Relaxed structures: Sc5BiSe4

Films of Sc5BiSe4 were cut with (001), (010) or (100) faces. Each has the bulk's composition, and bare surfaces. Indices refer to the conventional cell of the ordered crystal (Immm). The in-plane lattice was held at the bulk's, and all atoms relaxed.

Sc5BiSe4 (Immm), relaxed in r2SCAN+SOC:
{"group": "Immm", "cell": {"a": 3.942, "b": 5.596, "c": 19.669}, "sites": [["Bi", "2a", 0, 0, 0], ["Sc", "2d", 0, 0.5, 0], ["Sc", "4j", 0, 0.5, 0.1992], ["Sc", "4j", 0, 0.5, 0.3893], ["Se", "4i", 0, 0, 0.2045], ["Se", "4i", 0, 0, 0.399]]}

The (001) surface of Sc5BiSe4 (Immm), 9.7 Å film, relaxed in r2SCAN:
10
Lattice="5.5999 0 0 0 3.9426 0 0 0 20.9914" pbc="T T F"
Se 2.8 1.971 6.408
Sc 0 1.971 6.887
Sc 2.8 0 8.254
Se 0 0 8.564
Sc 0 1.971 10.496
Bi 2.8 1.971 10.496
Se 0 0 12.428
Sc 2.8 0 12.737
Sc 0 1.971 14.104
Se 2.8 1.971 14.583

The (001) surface of Sc5BiSe4 (Immm), 9.7 Å film, relaxed in PBEsol:
10
Lattice="5.5323 0 0 0 3.8934 0 0 0 20.9914" pbc="T T F"
Se 2.766 1.947 6.426
Sc 0 1.947 6.93
Sc 2.766 0 8.264
Se 0 0 8.601
Sc 0 1.947 10.496
Bi 2.766 1.947 10.496
Se 0 0 12.39
Sc 2.766 0 12.727
Sc 0 1.947 14.061
Se 2.766 1.947 14.565

The (001) surface of Sc5BiSe4 (Immm), 9.7 Å film, relaxed in r2SCAN+SOC:
10
Lattice="5.5957 0 0 0 3.9415 0 0 0 20.9914" pbc="T T F"
Se 2.798 1.971 6.409
Sc 0 1.971 6.89
Sc 2.798 0 8.254
Se 0 0 8.566
Sc 0 1.971 10.496
Bi 2.798 1.971 10.496
Se 0 0 12.425
Sc 2.798 0 12.737
Sc 0 1.971 14.102
Se 2.798 1.971 14.582

The (010) surface of Sc5BiSe4 (Immm), 8.3 Å film, relaxed in r2SCAN:
30
Lattice="19.6782 0 0 0 3.9426 0 0 0 18.5325" pbc="T T F"
Bi 9.839 1.971 6.086
Se 1.965 1.971 6.319
Se 17.713 1.971 6.319
Se 5.804 1.971 6.391
Se 13.875 1.971 6.391
Sc 0 0 6.526
Sc 3.867 0 6.73
Sc 7.73 0 6.69
Sc 11.948 0 6.69
Sc 15.812 0 6.73
Bi 0 0 9.266
Se 4.007 0 9.266
Se 7.86 0 9.266
Se 11.818 0 9.266
Se 15.671 0 9.266
Sc 2.188 1.971 9.266
Sc 5.88 1.971 9.266
Sc 9.839 1.971 9.266
Sc 13.799 1.971 9.266
Sc 17.49 1.971 9.266
Sc 3.867 0 11.802
Sc 7.73 0 11.843
Sc 11.948 0 11.843
Sc 15.812 0 11.802
Sc 0 0 12.007
Se 5.804 1.971 12.141
Se 13.875 1.971 12.141
Se 1.965 1.971 12.214
Se 17.713 1.971 12.214
Bi 9.839 1.971 12.447

The (010) surface of Sc5BiSe4 (Immm), 8.3 Å film, relaxed in PBEsol:
30
Lattice="19.4484 0 0 0 3.8934 0 0 0 18.5325" pbc="T T F"
Bi 9.724 1.947 6.119
Se 1.941 1.947 6.36
Se 5.727 1.947 6.414
Se 13.722 1.947 6.414
Se 17.507 1.947 6.36
Sc 0 0 6.547
Sc 7.609 0 6.719
Sc 11.839 0 6.719
Sc 3.821 0 6.754
Sc 15.628 0 6.754
Bi 0 0 9.266
Se 3.975 0 9.266
Se 7.779 0 9.266
Se 11.669 0 9.266
Se 15.473 0 9.266
Sc 2.173 1.947 9.266
Sc 5.831 1.947 9.266
Sc 9.724 1.947 9.266
Sc 13.617 1.947 9.266
Sc 17.275 1.947 9.266
Sc 3.821 0 11.779
Sc 7.609 0 11.813
Sc 11.839 0 11.813
Sc 15.628 0 11.779
Sc 0 0 11.986
Se 5.727 1.947 12.119
Se 13.722 1.947 12.119
Se 1.941 1.947 12.172
Se 17.507 1.947 12.172
Bi 9.724 1.947 12.413

The (010) surface of Sc5BiSe4 (Immm), 8.3 Å film, relaxed in r2SCAN+SOC:
30
Lattice="19.6691 0 0 0 3.9415 0 0 0 18.5325" pbc="T T F"
Bi 9.835 1.971 6.086
Se 1.964 1.971 6.321
Se 17.705 1.971 6.321
Se 5.804 1.971 6.389
Se 13.866 1.971 6.389
Sc 0 0 6.529
Sc 3.866 0 6.73
Sc 7.728 0 6.691
Sc 11.941 0 6.691
Sc 15.803 0 6.73
Bi 0 0 9.266
Se 4.005 0 9.266
Se 7.857 0 9.266
Se 11.812 0 9.266
Se 15.664 0 9.266
Sc 2.186 1.971 9.266
Sc 5.878 1.971 9.266
Sc 9.835 1.971 9.266
Sc 13.791 1.971 9.266
Sc 17.483 1.971 9.266
Sc 3.866 0 11.802
Sc 7.728 0 11.842
Sc 11.941 0 11.842
Sc 15.803 0 11.802
Sc 0 0 12.004
Se 5.804 1.971 12.143
Se 13.866 1.971 12.143
Se 1.964 1.971 12.212
Se 17.705 1.971 12.212
Bi 9.835 1.971 12.447

The (100) surface of Sc5BiSe4 (Immm), 7.8 Å film, relaxed in r2SCAN:
40
Lattice="19.6782 0 0 0 5.5999 0 0 0 18.8399" pbc="T T F"
Bi 9.839 2.8 5.944
Se 2.018 2.8 6.43
Se 5.783 2.8 6.391
Se 13.895 2.8 6.391
Se 17.66 2.8 6.43
Sc 2.296 0 6.696
Sc 17.382 0 6.696
Sc 5.693 0 6.777
Sc 9.839 0 6.807
Sc 13.986 0 6.777
Sc 7.79 2.8 8.215
Sc 11.888 2.8 8.215
Sc 0 2.8 8.283
Bi 0 0 8.434
Se 7.798 0 8.447
Se 11.88 0 8.447
Sc 3.928 2.8 8.383
Sc 15.75 2.8 8.383
Se 3.928 0 8.674
Se 15.75 0 8.674
Se 5.911 2.8 10.166
Se 13.768 2.8 10.166
Se 2.041 2.8 10.393
Bi 9.839 2.8 10.406
Se 17.637 2.8 10.393
Sc 5.911 0 10.457
Sc 13.768 0 10.457
Sc 2.049 0 10.625
Sc 9.839 0 10.557
Sc 17.629 0 10.625
Sc 0 2.8 12.033
Sc 4.147 2.8 12.063
Sc 7.543 2.8 12.144
Sc 12.135 2.8 12.144
Sc 15.532 2.8 12.063
Se 4.056 0 12.449
Se 7.821 0 12.41
Se 11.857 0 12.41
Se 15.622 0 12.449
Bi 0 0 12.896

The (100) surface of Sc5BiSe4 (Immm), 7.8 Å film, relaxed in PBEsol:
40
Lattice="19.4484 0 0 0 5.5323 0 0 0 18.8399" pbc="T T F"
Bi 9.724 2.766 6.006
Se 2.018 2.766 6.411
Se 5.741 2.766 6.41
Se 13.708 2.766 6.41
Se 17.431 2.766 6.411
Sc 2.226 0 6.735
Sc 17.223 0 6.735
Sc 5.782 0 6.872
Sc 9.724 0 6.878
Sc 13.667 0 6.872
Sc 0 2.766 8.284
Sc 7.669 2.766 8.256
Sc 11.78 2.766 8.256
Sc 3.887 2.766 8.384
Sc 15.562 2.766 8.384
Bi 0 0 8.452
Se 3.903 0 8.638
Se 7.761 0 8.564
Se 11.687 0 8.564
Se 15.546 0 8.638
Se 5.821 2.766 10.202
Se 13.627 2.766 10.202
Se 1.963 2.766 10.276
Se 17.485 2.766 10.276
Bi 9.724 2.766 10.388
Sc 5.838 0 10.456
Sc 13.611 0 10.456
Sc 2.056 0 10.584
Sc 9.724 0 10.556
Sc 17.393 0 10.584
Sc 0 2.766 11.962
Sc 3.943 2.766 11.967
Sc 15.506 2.766 11.967
Sc 7.498 2.766 12.105
Sc 11.95 2.766 12.105
Se 3.984 0 12.43
Se 7.707 0 12.429
Se 11.742 0 12.429
Se 15.465 0 12.43
Bi 0 0 12.833

The (100) surface of Sc5BiSe4 (Immm), 7.8 Å film, relaxed in r2SCAN+SOC:
40
Lattice="19.6691 0 0 0 5.5957 0 0 0 18.8399" pbc="T T F"
Bi 9.835 2.798 5.944
Se 2.012 2.798 6.431
Se 5.78 2.798 6.39
Se 13.889 2.798 6.39
Se 17.657 2.798 6.431
Sc 2.292 0 6.698
Sc 17.378 0 6.698
Sc 5.692 0 6.78
Sc 9.835 0 6.805
Sc 13.977 0 6.78
Sc 7.785 2.798 8.214
Sc 11.884 2.798 8.214
Sc 0 2.798 8.296
Bi 0 0 8.437
Se 7.797 0 8.447
Se 11.872 0 8.447
Sc 3.924 2.798 8.383
Sc 15.745 2.798 8.383
Se 3.925 0 8.674
Se 15.744 0 8.674
Se 5.909 2.798 10.166
Se 13.76 2.798 10.166
Se 2.038 2.798 10.393
Bi 9.835 2.798 10.403
Se 17.631 2.798 10.393
Sc 5.91 0 10.457
Sc 9.835 0 10.544
Sc 13.759 0 10.457
Sc 2.049 0 10.626
Sc 17.62 0 10.626
Sc 0 2.798 12.035
Sc 4.142 2.798 12.06
Sc 7.543 2.798 12.142
Sc 12.126 2.798 12.142
Sc 15.527 2.798 12.06
Se 7.822 0 12.408
Se 11.847 0 12.408
Se 4.054 0 12.45
Se 15.615 0 12.45
Bi 0 0 12.896
